Relaxed structures: RbLaMo2O8

In RbLaMo2O8, one Rb atom in 4 was replaced by Ca or Ba. All runs used one cell of 48 atoms, in which the atoms and the lattice relaxed.

RbLaMo2O8 (P4/nnc), relaxed in r2SCAN (our DFT code):
{"group": "P4/nnc", "origin": 2, "cell": {"a": 6.376, "c": 9.696}, "sites": [["La", "2b", 0.25, 0.25, 0.75], ["Mo", "4d", 0.25, 0.75, 0], ["O", "16k", 0.0597, 0.6347, 0.3909], ["Rb", "2a", 0.25, 0.25, 0.25]]}

RbLaMo2O8 (P4/nnc), relaxed in PBEsol (our DFT code):
{"group": "P4/nnc", "origin": 2, "cell": {"a": 6.335, "c": 9.662}, "sites": [["La", "2b", 0.25, 0.25, 0.75], ["Mo", "4d", 0.25, 0.75, 0], ["O", "16k", 0.0581, 0.6342, 0.3904], ["Rb", "2a", 0.25, 0.25, 0.25]]}

RbLaMo2O8 (P4/nnc), relaxed in GAM (VASP):
{"group": "P4/nnc", "origin": 2, "cell": {"a": 6.492, "c": 9.766}, "sites": [["La", "2b", 0.25, 0.25, 0.75], ["Mo", "4d", 0.25, 0.75, 0], ["O", "16k", 0.0591, 0.6428, 0.3924], ["Rb", "2a", 0.25, 0.25, 0.25]]}

RbLaMo2O8 (P4/nnc), relaxed in r2SCAN+D3(BJ)-ATM (our DFT code):
{"group": "P4/nnc", "origin": 2, "cell": {"a": 6.336, "c": 9.684}, "sites": [["La", "2b", 0.25, 0.25, 0.75], ["Mo", "4d", 0.25, 0.75, 0], ["O", "16k", 0.0602, 0.6318, 0.3905], ["Rb", "2a", 0.25, 0.25, 0.25]]}

Ca substituting for Rb in RbLaMo2O8 (P4/nnc), 1 in 4, relaxed in r2SCAN (our DFT code):
{"group": "I422", "cell": {"a": 8.55, "c": 20.004}, "sites": [["Ca", "2a", 0, 0, 0], ["La", "4c", 0, 0.5, 0], ["La", "4e", 0, 0, 0.2594], ["Mo", "16k", 0.219, 0.2399, 0.1242], ["O", "16k", 0.0592, 0.2221, 0.1812], ["O", "16k", 0.0861, 0.2401, 0.937], ["O", "16k", 0.0887, 0.2962, 0.4257], ["O", "16k", 0.1185, 0.2252, 0.6766], ["Rb", "2b", 0, 0, 0.5], ["Rb", "4d", 0, 0.5, 0.25]]}

Ca substituting for Rb in RbLaMo2O8 (P4/nnc), 1 in 4, relaxed in PBEsol (our DFT code):
{"group": "I422", "cell": {"a": 8.388, "c": 20.122}, "sites": [["Ca", "2a", 0, 0, 0], ["La", "4c", 0, 0.5, 0], ["La", "4e", 0, 0, 0.2592], ["Mo", "16k", 0.2127, 0.2359, 0.1249], ["O", "16k", 0.0422, 0.2233, 0.1793], ["O", "16k", 0.0852, 0.2399, 0.9387], ["O", "16k", 0.0873, 0.2971, 0.4237], ["O", "16k", 0.1262, 0.224, 0.6788], ["Rb", "2b", 0, 0, 0.5], ["Rb", "4d", 0, 0.5, 0.25]]}

Ca substituting for Rb in RbLaMo2O8 (P4/nnc), 1 in 4, relaxed in GAM (VASP):
{"group": "I422", "cell": {"a": 8.904, "c": 19.824}, "sites": [["Ca", "2a", 0, 0, 0], ["La", "4c", 0, 0.5, 0], ["La", "4e", 0, 0, 0.2594], ["Mo", "16k", 0.2252, 0.2458, 0.1241], ["O", "16k", 0.0809, 0.2186, 0.1844], ["O", "16k", 0.0924, 0.3043, 0.4268], ["O", "16k", 0.0934, 0.2409, 0.9344], ["O", "16k", 0.112, 0.2203, 0.6722], ["Rb", "2b", 0, 0, 0.5], ["Rb", "4d", 0, 0.5, 0.25]]}

Ca substituting for Rb in RbLaMo2O8 (P4/nnc), 1 in 4, relaxed in r2SCAN+D3(BJ)-ATM (our DFT code):
{"group": "I422", "cell": {"a": 8.459, "c": 20.088}, "sites": [["Ca", "2a", 0, 0, 0], ["La", "4c", 0, 0.5, 0], ["La", "4e", 0, 0, 0.2593], ["Mo", "16k", 0.2169, 0.2381, 0.1245], ["O", "16k", 0.0517, 0.2232, 0.18], ["O", "16k", 0.0856, 0.2401, 0.9379], ["O", "16k", 0.0876, 0.2947, 0.4247], ["O", "16k", 0.1213, 0.2263, 0.6778], ["Rb", "2b", 0, 0, 0.5], ["Rb", "4d", 0, 0.5, 0.25]]}

Ba substituting for Rb in RbLaMo2O8 (P4/nnc), 1 in 4, relaxed in r2SCAN (our DFT code):
{"group": "I422", "cell": {"a": 8.843, "c": 19.647}, "sites": [["Ba", "2a", 0, 0, 0], ["La", "4c", 0, 0.5, 0], ["La", "4e", 0, 0, 0.2532], ["Mo", "16k", 0.2412, 0.2493, 0.1245], ["O", "16k", 0.0865, 0.2168, 0.1801], ["O", "16k", 0.0902, 0.29, 0.4281], ["O", "16k", 0.0955, 0.2663, 0.934], ["O", "16k", 0.1023, 0.2173, 0.6786], ["Rb", "2b", 0, 0, 0.5], ["Rb", "4d", 0, 0.5, 0.25]]}

Ba substituting for Rb in RbLaMo2O8 (P4/nnc), 1 in 4, relaxed in PBEsol (our DFT code):
{"group": "I422", "cell": {"a": 8.764, "c": 19.596}, "sites": [["Ba", "2a", 0, 0, 0], ["La", "4c", 0, 0.5, 0], ["La", "4e", 0, 0, 0.2533], ["Mo", "16k", 0.2403, 0.249, 0.1244], ["O", "16k", 0.0843, 0.217, 0.1804], ["O", "16k", 0.0888, 0.2903, 0.4283], ["O", "16k", 0.094, 0.2656, 0.9344], ["O", "16k", 0.1018, 0.2172, 0.6788], ["Rb", "2b", 0, 0, 0.5], ["Rb", "4d", 0, 0.5, 0.25]]}

Ba substituting for Rb in RbLaMo2O8 (P4/nnc), 1 in 4, relaxed in GAM (VASP):
{"group": "I422", "cell": {"a": 9.071, "c": 19.735}, "sites": [["Ba", "2a", 0, 0, 0], ["La", "4c", 0, 0.5, 0], ["La", "4e", 0, 0, 0.2544], ["Mo", "16k", 0.2393, 0.2504, 0.1247], ["O", "16k", 0.0923, 0.2141, 0.1811], ["O", "16k", 0.0942, 0.2985, 0.4271], ["O", "16k", 0.1004, 0.2658, 0.9328], ["O", "16k", 0.1054, 0.2135, 0.6759], ["Rb", "2b", 0, 0, 0.5], ["Rb", "4d", 0, 0.5, 0.25]]}

Ba substituting for Rb in RbLaMo2O8 (P4/nnc), 1 in 4, relaxed in r2SCAN+D3(BJ)-ATM (our DFT code):
{"group": "I422", "cell": {"a": 8.792, "c": 19.632}, "sites": [["Ba", "2a", 0, 0, 0], ["La", "4c", 0, 0.5, 0], ["La", "4e", 0, 0, 0.253], ["Mo", "16k", 0.2415, 0.2493, 0.1246], ["O", "16k", 0.0855, 0.218, 0.18], ["O", "16k", 0.0893, 0.2884, 0.4282], ["O", "16k", 0.0947, 0.2661, 0.9341], ["O", "16k", 0.1013, 0.2185, 0.679], ["Rb", "2b", 0, 0, 0.5], ["Rb", "4d", 0, 0.5, 0.25]]}
